Relaxed structures: TaW2N3

In TaW2N3, every W atom was replaced by Ti, V or Nb. Each began in the structure of TaW2N3, and the atoms and the lattice relaxed within its symmetry.

TaW2N3 (P63mc), relaxed in PBEsol:
{"group": "P6_3mc", "cell": {"a": 2.972, "c": 18.776}, "sites": [["N", "2b", "1/3", "2/3", 0.0097], ["N", "2b", "1/3", "2/3", 0.3424], ["N", "2b", "1/3", "2/3", 0.6782], ["Ta", "2b", "1/3", "2/3", 0.1153], ["W", "2b", "1/3", "2/3", 0.4476], ["W", "2b", "1/3", "2/3", 0.7818]]}

TaTi2N3 (P63mc), relaxed in PBEsol:
{"group": "P6_3mc", "cell": {"a": 3.19, "c": 16.563}, "sites": [["N", "2b", "1/3", "2/3", 0.3369], ["N", "2b", "1/3", "2/3", 0.6791], ["N", "2b", "1/3", "2/3", 0.9924], ["Ta", "2b", "1/3", "2/3", 0.115], ["Ti", "2b", "1/3", "2/3", 0.4583], ["Ti", "2b", "1/3", "2/3", 0.7932]]}

TaV2N3 (P63mc), relaxed in PBEsol:
{"group": "P6_3mc", "cell": {"a": 3.032, "c": 16.861}, "sites": [["N", "2b", "1/3", "2/3", 0.3392], ["N", "2b", "1/3", "2/3", 0.6837], ["N", "2b", "1/3", "2/3", 0.9967], ["Ta", "2b", "1/3", "2/3", 0.1143], ["V", "2b", "1/3", "2/3", 0.4498], ["V", "2b", "1/3", "2/3", 0.7913]]}

TaNb2N3 (P63mc), unstable to distortion according to a learned potential, relaxed in r2SCAN:
{"group": "P6_3mc", "cell": {"a": 3.163, "c": 18.102}, "sites": [["N", "2b", "1/3", "2/3", 0.0096], ["N", "2b", "1/3", "2/3", 0.3415], ["N", "2b", "1/3", "2/3", 0.673], ["Nb", "2b", "1/3", "2/3", 0.4499], ["Nb", "2b", "1/3", "2/3", 0.7835], ["Ta", "2b", "1/3", "2/3", 0.1176]]}

TaNb2N3 (P63mc), unstable to distortion according to a learned potential, relaxed in PBEsol:
{"group": "P6_3mc", "cell": {"a": 3.145, "c": 18.001}, "sites": [["N", "2b", "1/3", "2/3", 0.0088], ["N", "2b", "1/3", "2/3", 0.3412], ["N", "2b", "1/3", "2/3", 0.6733], ["Nb", "2b", "1/3", "2/3", 0.4502], ["Nb", "2b", "1/3", "2/3", 0.784], ["Ta", "2b", "1/3", "2/3", 0.1176]]}

TaTi2N3 (P63mc), held on the lattice of TaW2N3, spin-polarized, relaxed in r2SCAN:
{"group": "P6_3mc", "cell": {"a": 2.989, "c": 18.816}, "sites": [["N", "2b", "1/3", "2/3", 0.0016], ["N", "2b", "1/3", "2/3", 0.3392], ["N", "2b", "1/3", "2/3", 0.6824], ["Ta", "2b", "1/3", "2/3", 0.1134], ["Ti", "2b", "1/3", "2/3", 0.4516], ["Ti", "2b", "1/3", "2/3", 0.7868]]}

TaTi2N3 (P63mc), held on the lattice of TaW2N3, spin-polarized, relaxed in PBEsol:
{"group": "P6_3mc", "cell": {"a": 2.972, "c": 18.775}, "sites": [["N", "2b", "1/3", "2/3", 0.002], ["N", "2b", "1/3", "2/3", 0.3394], ["N", "2b", "1/3", "2/3", 0.682], ["Ta", "2b", "1/3", "2/3", 0.1132], ["Ti", "2b", "1/3", "2/3", 0.4517], ["Ti", "2b", "1/3", "2/3", 0.7867]]}
